Computed properties of TaRuCoAl (P4mm)

The starting structure is that of RuAl (Pm-3m), with half of the Al replaced by Ta and half of the Ru replaced by Co in one ordered arrangement.

We optimised the atoms and lattice with plane-wave PBE in GPAW, keeping the symmetry. For comparison we relaxed it with the machine-learned potential MACE-MPA-0.

Computing times, on virtual CPUs of a shared server
Method | k-points | One run
PBE (GPAW) | 11×11×6 | 74 s on 2 CPUs
MACE-MPA-0 | n/a | under 1 s on 1 CPU
One run is the wall time to compute the 4-atom cell from scratch, at fixed geometry with those k-points, plus any analysis of its bands, orbitals and charges, which differs between methods.

The density of states is a broadened average over interpolated bands, and can be 20% or more from the value at the Fermi level itself. The properties listed below are for a state with no moment on Co. The Fermi velocity is from interpolated bands, which at times puts it 10 to 20% too low.

The crystal is tetragonal (P4mm). Its primitive cell in POSCAR format:
TaRuCoAl
1.0
3.1074 0 0
0 3.1074 0
0 0 5.843
Al Co Ru Ta
1 1 1 1
Direct
0 0 0.4929
0.5 0.5 0.2511
0.5 0.5 0.7453
0 0 0.0107

Property | PBE | MACE-MPA-0
Formation energy (eV/atom) | −0.484 | −0.520
Volume per atom (Å³) | 14.11 | 13.99
Bulk modulus (GPa) | n/a | 223
Density of states at E_F (states/eV per atom) | 0.57 | n/a
Mean Fermi velocity (10⁵ m/s) | 2.8 | n/a

It has no band gap in PBE, and the states at the Fermi level are mainly Co d, Ru d and Ta d.

At 0 K, MACE-MPA-0 finds no imaginary vibration in a supercell of 16 atoms.